Relaxed structures: MnCo2Ge

In MnCo2Ge, one Ge atom in 8 was replaced by Li, Cu or Au. All runs used one cell of 32 atoms, in which the atoms and the lattice relaxed.

Li substituting for Ge in MnCo2Ge (Fm-3m), 1 in 8, spin-polarized, relaxed in r2SCAN:
{"group": "Fm-3m", "cell": {"a": 11.334}, "sites": [["Co", "32f", 0.1247, 0.1247, 0.1247], ["Co", "32f", 0.1261, 0.1261, 0.3739], ["Ge", "4a", 0, 0, 0], ["Ge", "24d", 0, 0.25, 0.25], ["Li", "4b", 0, 0, 0.5], ["Mn", "8c", 0.25, 0.25, 0.25], ["Mn", "24e", 0, 0, 0.2534]]}

Li substituting for Ge in MnCo2Ge (Fm-3m), 1 in 8, spin-polarized, relaxed in PBEsol:
{"group": "Fm-3m", "cell": {"a": 11.262}, "sites": [["Co", "32f", 0.1246, 0.1246, 0.1246], ["Co", "32f", 0.1257, 0.1257, 0.3743], ["Ge", "4a", 0, 0, 0], ["Ge", "24d", 0, 0.25, 0.25], ["Li", "4b", 0, 0, 0.5], ["Mn", "8c", 0.25, 0.25, 0.25], ["Mn", "24e", 0, 0, 0.2534]]}

Li substituting for Ge in MnCo2Ge (Fm-3m), 1 in 8, spin-polarized, relaxed in r2SCAN+rVV10:
{"group": "Fm-3m", "cell": {"a": 11.299}, "sites": [["Co", "32f", 0.1247, 0.1247, 0.1247], ["Co", "32f", 0.126, 0.126, 0.374], ["Ge", "4a", 0, 0, 0], ["Ge", "24d", 0, 0.25, 0.25], ["Li", "4b", 0, 0, 0.5], ["Mn", "8c", 0.25, 0.25, 0.25], ["Mn", "24e", 0, 0, 0.2534]]}

Cu substituting for Ge in MnCo2Ge (Fm-3m), 1 in 8, spin-polarized, relaxed in r2SCAN:
{"group": "Fm-3m", "cell": {"a": 11.376}, "sites": [["Co", "32f", 0.1247, 0.1247, 0.3753], ["Co", "32f", 0.1251, 0.1251, 0.1251], ["Cu", "4b", 0, 0, 0.5], ["Ge", "4a", 0, 0, 0], ["Ge", "24d", 0, 0.25, 0.25], ["Mn", "8c", 0.25, 0.25, 0.25], ["Mn", "24e", 0, 0, 0.2509]]}

Cu substituting for Ge in MnCo2Ge (Fm-3m), 1 in 8, spin-polarized, relaxed in PBEsol:
{"group": "Fm-3m", "cell": {"a": 11.271}, "sites": [["Co", "32f", 0.1245, 0.1245, 0.1245], ["Co", "32f", 0.127, 0.127, 0.373], ["Cu", "4b", 0, 0, 0.5], ["Ge", "4a", 0, 0, 0], ["Ge", "24d", 0, 0.25, 0.25], ["Mn", "8c", 0.25, 0.25, 0.25], ["Mn", "24e", 0, 0, 0.2546]]}

Cu substituting for Ge in MnCo2Ge (Fm-3m), 1 in 8, spin-polarized, relaxed in r2SCAN+rVV10:
{"group": "Fm-3m", "cell": {"a": 11.336}, "sites": [["Co", "32f", 0.125, 0.125, 0.375], ["Co", "32f", 0.1251, 0.1251, 0.1251], ["Cu", "4b", 0, 0, 0.5], ["Ge", "4a", 0, 0, 0], ["Ge", "24d", 0, 0.25, 0.25], ["Mn", "8c", 0.25, 0.25, 0.25], ["Mn", "24e", 0, 0, 0.2513]]}

Au substituting for Ge in MnCo2Ge (Fm-3m), 1 in 8, spin-polarized, relaxed in r2SCAN:
{"group": "Fm-3m", "cell": {"a": 11.449}, "sites": [["Au", "4b", 0, 0, 0.5], ["Co", "32f", 0.1252, 0.1252, 0.1252], ["Co", "32f", 0.1275, 0.1275, 0.3725], ["Ge", "4a", 0, 0, 0], ["Ge", "24d", 0, 0.25, 0.25], ["Mn", "8c", 0.25, 0.25, 0.25], ["Mn", "24e", 0, 0, 0.2491]]}

Au substituting for Ge in MnCo2Ge (Fm-3m), 1 in 8, spin-polarized, relaxed in PBEsol:
{"group": "Fm-3m", "cell": {"a": 11.336}, "sites": [["Au", "4b", 0, 0, 0.5], ["Co", "32f", 0.1244, 0.1244, 0.1244], ["Co", "32f", 0.1308, 0.1308, 0.3692], ["Ge", "4a", 0, 0, 0], ["Ge", "24d", 0, 0.25, 0.25], ["Mn", "8c", 0.25, 0.25, 0.25], ["Mn", "24e", 0, 0, 0.2535]]}

Au substituting for Ge in MnCo2Ge (Fm-3m), 1 in 8, spin-polarized, relaxed in r2SCAN+rVV10:
{"group": "Fm-3m", "cell": {"a": 11.413}, "sites": [["Au", "4b", 0, 0, 0.5], ["Co", "32f", 0.1252, 0.1252, 0.1252], ["Co", "32f", 0.1275, 0.1275, 0.3725], ["Ge", "4a", 0, 0, 0], ["Ge", "24d", 0, 0.25, 0.25], ["Mn", "8c", 0.25, 0.25, 0.25], ["Mn", "24e", 0, 0, 0.2492]]}
